Relaxed structures: K2SnHfSe4

In K2SnHfSe4, one Sn atom in 4 was replaced by Ga, In or Sb. All runs used one cell of 32 atoms, in which the atoms and the lattice relaxed.

K2SnHfSe4 (P2/m), relaxed in r2SCAN (VASP):
{"group": "P2/m", "cell": {"a": 7.377, "b": 4.076, "c": 7.822, "beta": 106.58}, "sites": [["Hf", "1f", 0, 0.5, 0.5], ["K", "1a", 0, 0, 0], ["K", "1e", 0.5, 0.5, 0], ["Se", "2m", 0.2101, 0, 0.6959], ["Se", "2n", 0.2349, 0.5, 0.2973], ["Sn", "1g", 0.5, 0, 0.5]]}

K2SnHfSe4 (P2/m), relaxed in PBEsol (VASP):
{"group": "P2/m", "cell": {"a": 7.305, "b": 4.022, "c": 7.758, "beta": 106.46}, "sites": [["Hf", "1f", 0, 0.5, 0.5], ["K", "1a", 0, 0, 0], ["K", "1e", 0.5, 0.5, 0], ["Se", "2m", 0.2119, 0, 0.6962], ["Se", "2n", 0.2365, 0.5, 0.2967], ["Sn", "1g", 0.5, 0, 0.5]]}

Ga substituting for Sn in K2SnHfSe4 (P2/m), 1 in 4, relaxed in r2SCAN (VASP):
{"group": "C2/m", "cell": {"a": 14.551, "b": 16.224, "c": 9.034, "beta": 123.97}, "sites": [["Ga", "2c", 0, 0, 0.5], ["Hf", "8j", 0.2487, 0.124, 0.5021], ["K", "2a", 0, 0, 0], ["K", "2b", 0, 0.5, 0], ["K", "4g", 0, 0.2461, 0], ["K", "8j", 0.2496, 0.3754, 0.0015], ["Se", "4i", 0.2345, 0, 0.6924], ["Se", "4i", 0.2428, 0.5, 0.6953], ["Se", "8j", 0.0285, 0.1214, 0.3042], ["Se", "8j", 0.0316, 0.3747, 0.2959], ["Se", "8j", 0.2419, 0.2516, 0.6954], ["Sn", "2d", 0, 0.5, 0.5], ["Sn", "4h", 0, 0.2483, 0.5]]}

Ga substituting for Sn in K2SnHfSe4 (P2/m), 1 in 4, relaxed in PBEsol (VASP):
{"group": "C2/m", "cell": {"a": 14.431, "b": 16.05, "c": 8.965, "beta": 124.06}, "sites": [["Ga", "2c", 0, 0, 0.5], ["Hf", "8j", 0.2484, 0.1239, 0.5018], ["K", "2a", 0, 0, 0], ["K", "2b", 0, 0.5, 0], ["K", "4g", 0, 0.2461, 0], ["K", "8j", 0.2497, 0.3753, 0.0016], ["Se", "4i", 0.2335, 0, 0.692], ["Se", "4i", 0.2422, 0.5, 0.6955], ["Se", "8j", 0.0278, 0.1211, 0.3037], ["Se", "8j", 0.0305, 0.3746, 0.2958], ["Se", "8j", 0.2414, 0.2516, 0.6954], ["Sn", "2d", 0, 0.5, 0.5], ["Sn", "4h", 0, 0.2487, 0.5]]}

In substituting for Sn in K2SnHfSe4 (P2/m), 1 in 4, relaxed in r2SCAN (VASP):
{"group": "C2/m", "cell": {"a": 14.679, "b": 16.273, "c": 9.066, "beta": 124.28}, "sites": [["Hf", "8j", 0.2499, 0.3753, 0.4996], ["In", "2c", 0, 0, 0.5], ["K", "2a", 0, 0, 0], ["K", "2b", 0, 0.5, 0], ["K", "4g", 0, 0.2482, 0], ["K", "8j", 0.2495, 0.1247, 0.9977], ["Se", "4i", 0.2398, 0, 0.6946], ["Se", "4i", 0.2426, 0.5, 0.6958], ["Se", "8j", 0.0304, 0.1236, 0.3007], ["Se", "8j", 0.0311, 0.3747, 0.2966], ["Se", "8j", 0.2421, 0.2511, 0.6954], ["Sn", "2d", 0, 0.5, 0.5], ["Sn", "4h", 0, 0.2498, 0.5]]}

In substituting for Sn in K2SnHfSe4 (P2/m), 1 in 4, relaxed in PBEsol (VASP):
{"group": "C2/m", "cell": {"a": 14.519, "b": 16.049, "c": 8.994, "beta": 124.16}, "sites": [["Hf", "8j", 0.2493, 0.3752, 0.4987], ["In", "2c", 0, 0, 0.5], ["K", "2a", 0, 0, 0], ["K", "2b", 0, 0.5, 0], ["K", "4g", 0, 0.2472, 0], ["K", "8j", 0.2498, 0.3753, 0.0014], ["Se", "4i", 0.2383, 0, 0.696], ["Se", "4i", 0.242, 0.5, 0.6958], ["Se", "8j", 0.0286, 0.1226, 0.3012], ["Se", "8j", 0.0303, 0.3747, 0.2952], ["Se", "8j", 0.2418, 0.2515, 0.6962], ["Sn", "2d", 0, 0.5, 0.5], ["Sn", "4h", 0, 0.25, 0.5]]}

Sb substituting for Sn in K2SnHfSe4 (P2/m), 1 in 4, relaxed in r2SCAN (VASP):
{"group": "C2/m", "cell": {"a": 14.639, "b": 16.236, "c": 9.074, "beta": 123.98}, "sites": [["Hf", "8j", 0.2484, 0.3743, 0.4983], ["K", "2a", 0, 0, 0], ["K", "2b", 0, 0.5, 0], ["K", "4g", 0, 0.2466, 0], ["K", "8j", 0.2471, 0.3747, 0.9966], ["Sb", "2c", 0, 0, 0.5], ["Se", "4i", 0.2371, 0, 0.6967], ["Se", "4i", 0.2432, 0.5, 0.6955], ["Se", "8j", 0.0267, 0.1225, 0.3001], ["Se", "8j", 0.0318, 0.3753, 0.2935], ["Se", "8j", 0.2432, 0.2517, 0.6974], ["Sn", "2d", 0, 0.5, 0.5], ["Sn", "4h", 0, 0.2517, 0.5]]}

Sb substituting for Sn in K2SnHfSe4 (P2/m), 1 in 4, relaxed in PBEsol (VASP):
{"group": "C2/m", "cell": {"a": 14.519, "b": 16.05, "c": 9.011, "beta": 124.05}, "sites": [["Hf", "8j", 0.2487, 0.3743, 0.4987], ["K", "2a", 0, 0, 0], ["K", "2b", 0, 0.5, 0], ["K", "4g", 0, 0.2469, 0], ["K", "8j", 0.2474, 0.3748, 0.9969], ["Sb", "2c", 0, 0, 0.5], ["Se", "4i", 0.2372, 0, 0.6969], ["Se", "4i", 0.2428, 0.5, 0.6961], ["Se", "8j", 0.0263, 0.1227, 0.2996], ["Se", "8j", 0.0309, 0.3754, 0.2932], ["Se", "8j", 0.2428, 0.2516, 0.6978], ["Sn", "2d", 0, 0.5, 0.5], ["Sn", "4h", 0, 0.2521, 0.5]]}
